V3Ta2NbC6 (P4mm)

The starting structure is that of TaC (Fm-3m), with 1/2 of the Ta replaced by V and 1/6 of the Ta replaced by Nb in one ordered arrangement.

How was it computed?
Structure relaxed by r2SCAN in our DFT code. Relaxed separately: the hybrid HSE06 (our DFT code) and PBEsol (our DFT code).

Computing times, on virtual CPUs of a shared AMD EPYC server
Method | k-points | One run
r2SCAN (our DFT code) | 10×10×3 | 57 s on 1 CPU
r2SCAN (VASP) | 10×10×3 | not given
PBEsol (our DFT code) | 10×10×3 | 36 s on 1 CPU
r2SCAN+SOC (our DFT code) | 10×10×3 | 86 s on 2 CPUs
OFR2 (VASP) | 10×10×3 | not given
HSE06 (our DFT code) | 10×10×3 | 72 s on 6 CPUs
HSE12 (our DFT code) | 10×10×3 | 77 s on 6 CPUs
PBEsol+DMFT (w2dynamics) | 12×12×4 | not given
One run is the wall time to compute the 12-atom cell from scratch, at fixed geometry with those k-points, plus any analysis of its bands, orbitals and charges, which differs between methods. DMFT's k-points and times are for primitive cells, which can have fewer atoms, and one run covers its bands and all the iterations of its loop.

The formation energy's elemental references include diamond-cubic C. HSE06 tends to make a metal's bands too wide and its moments too large, so a GGA is often nearer to measurement. The density of states is a broadened average over interpolated bands, and can be 20% or more from the value at the Fermi level itself.

What does the calculation predict?
Property | Method and value
Formation energy (eV/atom) | r2SCAN gives −0.614, HSE06 gives −0.586, PBEsol gives −0.545
Volume per atom (Å³) | r2SCAN gives 10.21, HSE06 gives 10.03, PBEsol gives 10.01
Bulk modulus (GPa) | PBEsol gives 319
Density of states within 0.4 eV of E_F (states/eV per atom) | r2SCAN gives 0.46, HSE06 gives 0.33, PBEsol gives 0.47
Shear modulus (GPa) | PBEsol gives 215

It has no band gap in r2SCAN, and the states at the Fermi level are mainly V d. It has none in HSE06 or HSE12 either. The machine-learned potential SevenNet-0 disagrees on the shear modulus, giving 94 GPa. Dynamical mean-field theory (PBEsol+DMFT in w2dynamics; U = 3 eV and J = 0.48 eV on Nb d; U = 4.9 eV and J = 0.64 eV on V d) describes the paramagnet at 600 K. Such results depend on U and J. The paramagnet is a Fermi liquid. It has a mass enhancement of 1.2 and no large unscreened d moment.

What is known of its stability?
At 0 K, PBEsol finds an imaginary vibration in a supercell of 384 atoms, which may only come from too few k-points.

Where are the atoms?
The crystal is tetragonal (P4mm). Its primitive cell in POSCAR format:
V3Ta2NbC6
1.0
3.0672 0 0
0 3.0672 0
0 0 13.0197
C V Nb Ta
6 3 1 2
Direct
0 0 0.1627
0.5 0.5 0.3317
0 0 0.5062
0.5 0.5 0.6732
0 0 0.8294
0.5 0.5 0.9968
0.5 0.5 0.1662
0 0 0.6758
0.5 0.5 0.8257
0 0 0.326
0 0 0.997
0.5 0.5 0.5093